Orthorhombic Cs2CdSi from first principles

This crystal was modelled from Cs2ZnSi (Cmcm) by replacing Zn by Cd.

Method
PBEsol: plane-wave DFT (our DFT code), gave the structure
HSE06: hybrid DFT (our DFT code), at the PBEsol geometry
PET-OMat-S: machine-learned potential, relaxed for itself
r2SCAN: meta-GGA DFT (VASP), at the PBEsol geometry

Computing times, on virtual CPUs of a shared Intel Xeon server
Method | k-points | One run
PBEsol (our DFT code) | 6×6×6 | 2.1 min on 1 CPU
r2SCAN (VASP) | 6×6×6 | not given
PBE0-1/3 (our DFT code) | 4×4×4 | 3.3 min on 2 CPUs
HSE06 (our DFT code) | 6×6×6 | 98 s on 8 CPUs
PET-OMat-S | n/a | under 1 s on 1 CPU
One run is the wall time to compute the 8-atom cell from scratch, at fixed geometry with those k-points, plus any analysis of its bands, orbitals and charges, which differs between methods.

Structure
data_Cs2CdSi
_symmetry_space_group_name_H-M 'Cmcm'
_symmetry_Int_Tables_number 63
_cell_length_a 11.425
_cell_length_b 8.229
_cell_length_c 6.588
_cell_angle_alpha 90
_cell_angle_beta 90
_cell_angle_gamma 90
loop_
_atom_site_label
_atom_site_fract_x
_atom_site_fract_y
_atom_site_fract_z
Si1 0 0.2344 0.75
Cd1 0 0 0
Cs1 0.1686 0.3579 0.25

Properties
Property | Method and value
Band gap (eV) | PBEsol gives 0.12, HSE06 gives 0.51, r2SCAN gives 0.30
Formation energy (eV/atom) | PBEsol gives −0.022, PET-OMat-S gives −0.008
Volume per atom (Å³) | PBEsol gives 38.71, PET-OMat-S gives 42.32
Bulk modulus (GPa) | PET-OMat-S gives 11
Harmonic-mean electron mass (m_e) | HSE06 gives 0.382, r2SCAN gives 0.365
Harmonic-mean hole mass (m_e) | HSE06 gives 0.56, r2SCAN gives 0.50
Highest TO phonon at Γ (cm⁻¹) | PBEsol gives 294, PET-OMat-S gives 273

The PBEsol gap is so narrow that the bands may be crossed or inverted. PBE0-1/3 typically makes a semiconductor's gap 1.1 eV too wide. The hybrid PBE0-1/3 in our DFT code disagrees on the band gap, giving 1.45 eV.

Stability
At 0 K, PBEsol finds no imaginary vibration at the zone centre.